Crystal record: TbCoGa2Al2 (Cmcm)

The starting structure is that of ErNiAl4 (Cmcm), with Er replaced by Tb, Ni replaced by Co, and the Al on one of its sites replaced by Ga.

VASP relaxed the atoms and the lattice in PBE, with PBE PAW potentials (Al, Co, Ga_d, Tb_3), a 520 eV cutoff, Gaussian smearing of 0.1 eV and 7×4×7 k-points along the computed cell's own vectors. The spins are collinear and spin–orbit coupling is left out, so no moment has an orbital part. An atom's moment is the part within a sphere round it, so the atoms' moments needn't add up to the cell's.

Computing times, on virtual CPUs of a shared server
Method | k-points | Work | Runs | Total CPU time
PBE (VASP) | 7×4×7 | 1 cell of 12 atoms, relaxed | 5 | 5.1 h
A total includes any relaxation, mostly from another method's geometry, and further runs for band edges, spin states, other properties or references, whose cells and meshes can differ.

The 4f electrons of Tb are frozen in the core, as in Tb³⁺, so no computed moment includes theirs. By Hund's rules the free ion has 9 μB, from spin and orbit together, and a crystal's field can lower that. The PBE formation energy is against the pure elements, each relaxed by the same method, and has no fitted corrections. In a test on known compounds, such values lay typically 0.05 eV per atom from measured enthalpies, and over 0.18 in one case of ten. It doesn't show whether the crystal is stable against other compounds.

Net spin moment of the 12-atom cell, without the 4f electrons of Tb: PBE gives 0.00 μB
Formation energy: PBE gives −0.473 eV/atom
Volume: PBE gives 17.17 Å³ per atom

In PBE the state given has no atom with a moment of 0.1 μB or more, and no gap or one of under 0.1 eV. Its spins started with sizes of 2.5 μB on Co. The crystal was first relaxed from a start with parallel spins, and two other patterns of signs were then tried at that geometry. Both ended with much the same moments as the first. An order that wasn't tried may lie lower. The relaxation kept the symmetry of the atoms and their starting spins. Any distortions of under 0.02 Å were then averaged out.

The crystal is orthorhombic, Cmcm (No. 63), with a = 4.115 Å, b = 15.550 Å, c = 6.438 Å. These and the sites are of the conventional cell, and the computed one has 12 atoms.

Element | Site | Position | Spin moment in PBE, without the 4f electrons of Tb (μB)
Al | 4b | 0, 1/2, 0 | 0.00
Al | 4c | 0, 0.0748, 3/4 | 0.00
Co | 4c | 0, 0.2238, 3/4 | 0.00
Ga | 8f | 0, 0.3145, 0.0508 | 0.00
Tb | 4c | 0, 0.1220, 1/4 | 0.00